Computed properties of MgIn2Te4 (I4/m)

MgIn2Te4 was derived from CaIn2Te4 (I4/m) by replacing Ca by Mg.

The geometry is from HSE06 (our DFT code, 420 eV cutoff) under symmetry constraints. Values from r2SCAN (our DFT code), the machine-learned potential PET-OMAD-S and mBEEF (VASP) follow a separate relaxation.

Computing times, on virtual CPUs of a shared AMD EPYC server
Method | k-points | One run
HSE06 (our DFT code) | 5×5×5 | 52 s on 4 CPUs
r2SCAN (our DFT code) | 5×5×5 | 54 s on 1 CPU
mBEEF (VASP) | 5×5×5 | not given
MS2 (GPAW) | 5×5×5 | not given
M08-HX (VASP) | 3×3×3 | not given
PET-OMAD-S | n/a | under 1 s on 1 CPU
One run is the wall time to compute the 7-atom cell from scratch, at fixed geometry with those k-points, plus any analysis of its bands, orbitals and charges, which differs between methods.

Spin-orbit coupling is left out of the properties listed below, though the crystal holds Te. mBEEF is a meta-GGA that was fitted to molecules, solids and adsorption together. mBEEF typically makes a semiconductor's gap 0.5 eV too narrow.

Tetragonal, I4/m (No. 87), with a = 8.313 Å, c = 7.312 Å
Mg 2a (0, 0, 0)
In 4d (0, 1/2, 1/4)
Te 8h (0.170, 0.305, 0)

Mg has 4 Te at 2.90 Å; In has 4 Te at 2.82 Å.

Property | HSE06 | r2SCAN | PET-OMAD-S | mBEEF
Band gap (eV) | 1.58 | 1.14 | n/a | 1.29
Formation energy (eV/atom) | −0.540 | −0.551 | −0.367 | −0.498
Volume per atom (Å³) | 36.09 | 36.18 | 33.53 | 37.25
Bulk modulus (GPa) | n/a | n/a | 16 | n/a
Harmonic-mean electron mass (m_e) | n/a | 0.269 | n/a | 0.300
Harmonic-mean hole mass (m_e) | n/a | 0.56 | n/a | 0.71
Shear modulus (GPa) | n/a | n/a | 9 | n/a
Debye temperature from elasticity (K) | n/a | n/a | 134 | n/a
Highest TO phonon at Γ (cm⁻¹) | 220 | 217 | 222 | n/a

In HSE06 the gap is indirect. M08-HX typically makes a semiconductor's gap 2.1 eV too wide. The hybrid M08-HX in the program VASP disagrees on the band gap, giving 3.63 eV. Local-orbital LDA in the program CP2K disagrees on the band gap, giving 0.61 eV.

At 0 K, HSE06 finds no imaginary vibration at the zone centre.